Relaxed structures: CaScHf2N4

Films of CaScHf2N4 with (110) faces were cut to different thicknesses. Each has the bulk's composition, and bare surfaces. Indices refer to the conventional cell of the ordered crystal (Imma). On the cubic axes of the simpler crystal in which Ca and Sc aren't told apart, (110) is of the type {100}. The in-plane lattice was held at the bulk's, and all atoms relaxed.

CaScHf2N4 (Imma), relaxed in PBEsol:
{"group": "Imma", "cell": {"a": 6.424, "b": 6.498, "c": 9.133}, "sites": [["Ca", "4d", 0.25, 0.25, 0.75], ["Hf", "4b", 0, 0, 0.5], ["Hf", "4c", 0.25, 0.25, 0.25], ["N", "8h", 0, 0.0195, 0.2538], ["N", "8i", 0.2451, 0.25, 0.4919], ["Sc", "4a", 0, 0, 0]]}

CaScHf2N4 (Imma), relaxed in r2SCAN+D3(BJ)-ATM:
{"group": "Imma", "cell": {"a": 6.449, "b": 6.525, "c": 9.172}, "sites": [["Ca", "4d", 0.25, 0.25, 0.75], ["Hf", "4b", 0, 0, 0.5], ["Hf", "4c", 0.25, 0.25, 0.25], ["N", "8h", 0, 0.0201, 0.2541], ["N", "8i", 0.2446, 0.25, 0.4915], ["Sc", "4a", 0, 0, 0]]}

The (110) surface of CaScHf2N4 (Imma), 4.6 Å film, relaxed in r2SCAN:
16
Lattice="6.5014 0.0008 0 -0.0024 6.5014 0 0 0 15.4621" pbc="T T F"
Ca 3.295 6.457 6.29
N 1.548 1.63 6.531
Hf 0.077 0.03 6.676
N 5.021 1.612 6.703
Hf 0.057 3.18 6.697
Sc 3.257 3.154 6.674
N 4.999 4.785 6.696
N 1.616 4.785 6.754
N 0 6.4 8.708
Sc 4.873 1.539 8.788
N 0.001 3.281 8.766
N 3.33 3.303 8.759
Hf 4.898 4.84 8.765
Hf 1.748 4.859 8.786
N 3.347 6.33 8.931
Ca 1.674 1.578 9.172

The (110) surface of CaScHf2N4 (Imma), 4.6 Å film, relaxed in PBEsol:
16
Lattice="6.4596 0 0 -0.0032 6.4596 0 0 0 15.4621" pbc="T T F"
Ca 3.274 6.42 6.33
N 1.545 1.615 6.541
Hf 0.078 0.024 6.701
N 4.987 1.603 6.686
Sc 3.239 3.133 6.685
Hf 0.055 3.154 6.716
N 1.599 4.756 6.715
N 4.968 4.755 6.68
Hf 4.86 4.808 8.746
N 0.002 6.352 8.747
Sc 4.841 1.532 8.777
N 0.003 3.262 8.782
N 3.309 3.279 8.776
Hf 1.73 4.829 8.761
N 3.32 6.297 8.921
Ca 1.668 1.569 9.132

The (110) surface of CaScHf2N4 (Imma), 4.6 Å film, relaxed in r2SCAN+D3(BJ)-ATM:
16
Lattice="6.4862 0.0007 0 -0.0025 6.4862 0 0 0 15.4621" pbc="T T F"
Ca 3.287 6.442 6.288
N 1.546 1.626 6.527
Hf 0.077 0.028 6.674
N 5.007 1.609 6.702
Sc 3.25 3.147 6.674
Hf 0.057 3.173 6.695
N 4.986 4.774 6.697
N 1.613 4.774 6.755
N 0.001 6.386 8.707
Sc 4.862 1.537 8.788
N 0.001 3.272 8.766
N 3.322 3.292 8.76
Hf 1.742 4.848 8.788
Hf 4.887 4.829 8.767
N 3.339 6.318 8.935
Ca 1.67 1.574 9.174

The (110) surface of CaScHf2N4 (Imma), 6.9 Å film, relaxed in r2SCAN:
24
Lattice="6.5014 0.0008 0 -0.0024 6.5014 0 0 0 17.7463" pbc="T T F"
Ca 3.281 6.463 6.358
N 1.515 1.615 6.477
N 5.011 1.624 6.632
N 5.001 4.783 6.637
Hf 0.044 3.192 6.69
Sc 3.304 3.206 6.71
N 1.574 4.785 6.653
Hf 0.035 6.488 6.725
N 0.018 3.283 8.782
N 0.016 6.384 8.84
Ca 1.681 1.569 8.873
Sc 4.932 1.569 8.873
N 3.344 3.256 8.906
Hf 1.68 4.82 8.873
Hf 4.931 4.82 8.873
N 3.342 6.356 8.965
Hf 3.325 3.151 11.022
Sc 0.056 6.433 11.036
N 4.852 1.515 11.115
N 1.786 4.854 11.094
N 4.86 4.858 11.11
Hf 3.316 6.448 11.056
N 1.848 1.524 11.269
Ca 0.079 3.176 11.388

The (110) surface of CaScHf2N4 (Imma), 6.9 Å film, relaxed in PBEsol:
24
Lattice="6.4596 0 0 -0.0032 6.4596 0 0 0 17.7463" pbc="T T F"
Ca 3.26 6.421 6.391
N 1.514 1.606 6.49
N 4.974 1.613 6.643
N 4.966 4.752 6.644
Hf 0.043 3.171 6.705
Sc 3.28 3.183 6.723
N 1.568 4.755 6.66
Hf 0.034 6.443 6.737
N 0.018 3.256 8.792
N 0.016 6.348 8.845
Ca 1.67 1.559 8.873
Sc 4.9 1.559 8.873
N 3.321 3.229 8.901
Hf 1.669 4.789 8.873
Hf 4.898 4.789 8.873
N 3.32 6.321 8.954
Hf 3.303 3.135 11.009
Sc 0.057 6.394 11.024
Hf 3.295 6.407 11.041
N 4.826 1.505 11.103
N 1.77 4.822 11.086
N 4.831 4.825 11.102
N 1.826 1.512 11.257
Ca 0.077 3.156 11.356

The (110) surface of CaScHf2N4 (Imma), 6.9 Å film, relaxed in r2SCAN+D3(BJ)-ATM:
24
Lattice="6.4862 0.0007 0 -0.0025 6.4862 0 0 0 17.7463" pbc="T T F"
Ca 3.273 6.448 6.362
N 1.515 1.612 6.479
N 4.999 1.62 6.633
N 4.989 4.772 6.638
Hf 0.043 3.184 6.691
Sc 3.295 3.198 6.71
N 1.572 4.774 6.654
Hf 0.035 6.472 6.725
N 0.018 3.274 8.783
N 0.016 6.37 8.839
Ca 1.677 1.565 8.873
Sc 4.92 1.566 8.873
N 3.336 3.247 8.907
Hf 1.676 4.809 8.873
Hf 4.919 4.809 8.873
N 3.334 6.343 8.964
Hf 3.317 3.145 11.021
Sc 0.057 6.419 11.036
N 4.842 1.512 11.114
N 1.78 4.843 11.092
N 4.849 4.846 11.109
Hf 3.309 6.433 11.056
N 1.84 1.519 11.268
Ca 0.079 3.169 11.384

The (110) surface of CaScHf2N4 (Imma), 9.1 Å film, relaxed in r2SCAN:
32
Lattice="6.5014 0.0008 0 -0.0024 6.5014 0 0 0 20.0305" pbc="T T F"
Ca 3.285 6.465 6.349
N 1.524 1.62 6.487
N 5.014 1.623 6.631
N 5.011 4.788 6.63
Hf 0.045 3.195 6.689
Sc 3.298 3.198 6.702
N 1.577 4.79 6.651
Hf 0.041 6.494 6.727
N 0.016 3.284 8.749
N 0.013 6.387 8.815
Ca 1.702 1.564 8.899
Sc 4.895 1.557 8.882
N 3.346 3.269 8.865
Hf 1.721 4.84 8.867
Hf 4.907 4.836 8.858
N 3.344 6.357 8.935
Ca 0.069 3.196 11.131
N 4.861 4.841 11.096
Sc 0.06 6.389 11.148
N 4.892 1.509 11.216
Hf 3.345 3.217 11.164
N 1.774 4.841 11.166
Hf 3.34 6.402 11.172
N 1.789 1.511 11.281
Hf 1.701 1.54 13.341
Hf 5 1.537 13.304
Sc 1.702 4.793 13.329
N 0.129 0.007 13.399
N 3.294 0.006 13.4
N 3.295 3.073 13.38
N 0.125 3.018 13.544
Ca 4.969 4.781 13.681

The (110) surface of CaScHf2N4 (Imma), 9.1 Å film, relaxed in PBEsol:
32
Lattice="6.4596 0 0 -0.0032 6.4596 0 0 0 20.0305" pbc="T T F"
Ca 3.264 6.422 6.387
N 1.522 1.61 6.506
N 4.976 1.612 6.649
N 4.975 4.757 6.647
Hf 0.045 3.174 6.708
Sc 3.276 3.176 6.723
N 1.57 4.76 6.665
Hf 0.04 6.449 6.747
N 0.016 3.257 8.763
N 0.013 6.35 8.828
Sc 4.866 1.546 8.89
Ca 1.69 1.554 8.905
N 3.323 3.242 8.87
Hf 1.707 4.807 8.876
Hf 4.876 4.804 8.869
N 3.322 6.322 8.935
Ca 0.068 3.175 11.125
N 4.836 4.809 11.095
Sc 0.059 6.351 11.14
N 4.865 1.5 11.202
Hf 3.322 3.193 11.154
N 1.756 4.809 11.161
Hf 3.316 6.362 11.161
N 1.772 1.502 11.267
Hf 1.689 1.53 13.322
Hf 4.964 1.527 13.284
Sc 1.69 4.761 13.307
N 0.128 0.002 13.382
N 3.273 0.002 13.384
N 3.274 3.056 13.366
N 0.124 3.007 13.525
Ca 4.936 4.751 13.644

The (110) surface of CaScHf2N4 (Imma), 9.1 Å film, relaxed in r2SCAN+D3(BJ)-ATM:
32
Lattice="6.4862 0.0007 0 -0.0025 6.4862 0 0 0 20.0305" pbc="T T F"
Ca 3.277 6.45 6.356
N 1.524 1.616 6.49
N 5.001 1.619 6.635
N 4.999 4.777 6.633
Hf 0.045 3.187 6.692
Sc 3.29 3.189 6.706
N 1.574 4.779 6.654
Hf 0.041 6.478 6.731
N 0.016 3.274 8.752
N 0.013 6.373 8.818
Ca 1.697 1.56 8.901
Sc 4.885 1.553 8.885
N 3.338 3.26 8.867
Hf 1.716 4.828 8.87
Hf 4.896 4.825 8.862
N 3.337 6.344 8.936
Ca 0.069 3.188 11.129
N 4.851 4.83 11.095
Sc 0.06 6.375 11.145
N 4.882 1.506 11.213
Hf 3.336 3.209 11.161
N 1.768 4.83 11.163
Hf 3.332 6.388 11.169
N 1.784 1.507 11.278
Hf 1.697 1.537 13.338
Hf 4.987 1.534 13.3
Sc 1.697 4.781 13.324
N 0.128 0.006 13.396
N 3.286 0.005 13.397
N 3.287 3.067 13.377
N 0.125 3.014 13.54
Ca 4.957 4.771 13.674

The (110) surface of CaScHf2N4 (Imma), 11.4 Å film, relaxed in r2SCAN:
40
Lattice="6.5014 0.0008 0 -0.0024 6.5014 0 0 0 22.3147" pbc="T T F"
Ca 3.28 6.461 6.342
N 1.517 1.617 6.475
N 5.008 1.621 6.642
N 5.01 4.783 6.611
Hf 0.043 3.194 6.686
Sc 3.304 3.195 6.702
N 1.569 4.789 6.663
Hf 0.033 6.488 6.725
N 0.012 3.282 8.747
N 3.34 3.268 8.845
N 0.01 6.384 8.798
Ca 1.697 1.562 8.891
Sc 4.888 1.559 8.896
Hf 1.721 4.833 8.881
Hf 4.904 4.833 8.874
N 3.34 6.349 8.923
N 1.765 4.848 11.134
N 4.864 4.844 11.05
N 4.885 1.503 11.181
Ca 0.074 3.175 11.157
Hf 3.325 3.176 11.157
Sc 0.073 6.426 11.157
Hf 3.324 6.427 11.157
N 1.785 1.507 11.264
N 3.31 0.002 13.391
Hf 1.745 1.518 13.441
Hf 4.928 1.518 13.434
Sc 1.761 4.792 13.419
Ca 4.953 4.79 13.423
N 3.31 3.084 13.47
N 0.136 6.468 13.517
N 0.136 3.069 13.567
Hf 0.106 3.157 15.628
Sc 3.346 3.157 15.612
Hf 0.113 6.364 15.59
N 1.639 1.569 15.703
N 5.081 1.562 15.651
N 1.642 4.731 15.672
N 5.132 4.735 15.84
Ca 3.368 6.392 15.973

The (110) surface of CaScHf2N4 (Imma), 11.4 Å film, relaxed in PBEsol:
40
Lattice="6.4596 0 0 -0.0032 6.4596 0 0 0 22.3147" pbc="T T F"
Ca 3.259 6.418 6.384
N 1.516 1.607 6.502
N 4.974 4.752 6.636
N 4.971 1.61 6.668
Hf 0.042 3.173 6.712
Sc 3.28 3.173 6.731
N 1.563 4.758 6.685
Hf 0.033 6.443 6.752
N 0.013 3.255 8.767
N 0.011 6.347 8.82
Sc 4.86 1.548 8.91
Ca 1.686 1.552 8.906
N 3.318 3.24 8.859
Hf 1.706 4.802 8.897
Hf 4.873 4.801 8.889
N 3.318 6.315 8.931
N 1.749 4.814 11.138
N 4.838 4.812 11.056
N 4.857 1.496 11.177
Ca 0.073 3.155 11.157
Hf 3.303 3.155 11.157
Sc 0.072 6.385 11.157
Hf 3.301 6.385 11.157
N 1.768 1.498 11.259
Hf 1.733 1.51 13.426
Hf 4.9 1.508 13.418
Sc 1.746 4.762 13.405
Ca 4.92 4.758 13.409
N 3.285 6.455 13.383
N 0.134 3.055 13.547
N 3.288 3.07 13.455
N 0.132 6.422 13.495
N 5.043 1.552 15.629
Hf 0.105 3.137 15.602
Sc 3.326 3.137 15.584
N 1.636 4.7 15.647
Hf 0.111 6.327 15.563
N 1.632 1.558 15.678
N 5.09 4.703 15.812
Ca 3.344 6.351 15.93

The (110) surface of CaScHf2N4 (Imma), 11.4 Å film, relaxed in r2SCAN+D3(BJ)-ATM:
40
Lattice="6.4862 0.0007 0 -0.0025 6.4862 0 0 0 22.3147" pbc="T T F"
Ca 3.273 6.445 6.35
N 1.518 1.613 6.481
N 4.995 1.617 6.648
N 4.998 4.772 6.617
Hf 0.042 3.187 6.692
Sc 3.295 3.186 6.709
N 1.567 4.778 6.669
Hf 0.033 6.472 6.731
N 0.012 3.273 8.753
N 3.332 3.259 8.85
N 0.011 6.37 8.804
Ca 1.693 1.558 8.897
Sc 4.878 1.556 8.902
Hf 1.716 4.822 8.887
Hf 4.893 4.821 8.879
N 3.332 6.336 8.926
N 1.759 4.837 11.134
N 4.855 4.833 11.051
N 4.875 1.5 11.18
Ca 0.074 3.168 11.157
Hf 3.317 3.168 11.157
Sc 0.073 6.411 11.157
Hf 3.316 6.411 11.157
N 1.779 1.504 11.263
N 3.302 0.001 13.388
Hf 1.741 1.515 13.436
Hf 4.918 1.515 13.428
Sc 1.756 4.781 13.413
Ca 4.941 4.779 13.418
N 3.302 3.078 13.465
N 0.135 6.452 13.511
N 0.135 3.063 13.562
N 5.067 1.559 15.646
Hf 0.105 3.149 15.623
Sc 3.339 3.151 15.606
Hf 0.112 6.35 15.584
N 1.636 1.565 15.698
N 1.639 4.72 15.667
N 5.116 4.723 15.833
Ca 3.359 6.378 15.965
